Relaxed structures: BaSr2Ti3O9

Biaxial strain was applied to BaSr2Ti3O9 in the (0001) plane. Positive strain is tensile. Indices refer to the conventional cell of the ordered crystal (P-3m1). On the cubic axes of the simpler crystal in which Sr and Ba aren't told apart, (0001) is of the type {111}. The atoms and the rest of the lattice relaxed, so that the only stress is the imposed one.

BaSr2Ti3O9 (P-3m1), relaxed in PBE (VASP):
{"group": "P-3m1", "cell": {"a": 5.621, "c": 6.876}, "sites": [["Ba", "1a", 0, 0, 0], ["O", "3e", 0, 0.5, 0], ["O", "6i", 0.1682, 0.3364, 0.3369], ["Sr", "2d", "1/3", "2/3", 0.6641], ["Ti", "1b", 0, 0, 0.5], ["Ti", "2d", "1/3", "2/3", 0.1679]]}

BaSr2Ti3O9 (P-3m1), -2% biaxial strain in the (0001) plane, relaxed in PBE (VASP):
{"group": "P-3m1", "cell": {"a": 5.508, "c": 6.96}, "sites": [["Ba", "1a", 0, 0, 0], ["O", "3e", 0, 0.5, 0], ["O", "6i", 0.1681, 0.3362, 0.3367], ["Sr", "2d", "1/3", "2/3", 0.6635], ["Ti", "1b", 0, 0, 0.5], ["Ti", "2d", "1/3", "2/3", 0.1677]]}

BaSr2Ti3O9 (P-3m1), -1% biaxial strain in the (0001) plane, relaxed in PBE (VASP):
{"group": "P-3m1", "cell": {"a": 5.564, "c": 6.917}, "sites": [["Ba", "1a", 0, 0, 0], ["O", "3e", 0, 0.5, 0], ["O", "6i", 0.1681, 0.3363, 0.3368], ["Sr", "2d", "1/3", "2/3", 0.6638], ["Ti", "1b", 0, 0, 0.5], ["Ti", "2d", "1/3", "2/3", 0.1678]]}

BaSr2Ti3O9 (P-3m1), +1% biaxial strain in the (0001) plane, relaxed in PBE (VASP):
{"group": "P-3m1", "cell": {"a": 5.677, "c": 6.838}, "sites": [["Ba", "1a", 0, 0, 0], ["O", "3e", 0, 0.5, 0], ["O", "6i", 0.1682, 0.3365, 0.337], ["Sr", "2d", "1/3", "2/3", 0.6643], ["Ti", "1b", 0, 0, 0.5], ["Ti", "2d", "1/3", "2/3", 0.168]]}

BaSr2Ti3O9 (P-3m1), +2% biaxial strain in the (0001) plane, relaxed in PBE (VASP):
{"group": "P-3m1", "cell": {"a": 5.733, "c": 6.801}, "sites": [["Ba", "1a", 0, 0, 0], ["O", "3e", 0, 0.5, 0], ["O", "6i", 0.1683, 0.3366, 0.3372], ["Sr", "2d", "1/3", "2/3", 0.6646], ["Ti", "1b", 0, 0, 0.5], ["Ti", "2d", "1/3", "2/3", 0.1682]]}

BaSr2Ti3O9 (P-3m1), +2% biaxial strain in the (0001) plane, other dimensions held, relaxed in PBE (VASP):
{"group": "P-3m1", "cell": {"a": 5.733, "c": 6.876}, "sites": [["Ba", "1a", 0, 0, 0], ["O", "3e", 0, 0.5, 0], ["O", "6i", 0.1682, 0.3364, 0.337], ["Sr", "2d", "1/3", "2/3", 0.6641], ["Ti", "1b", 0, 0, 0.5], ["Ti", "2d", "1/3", "2/3", 0.168]]}
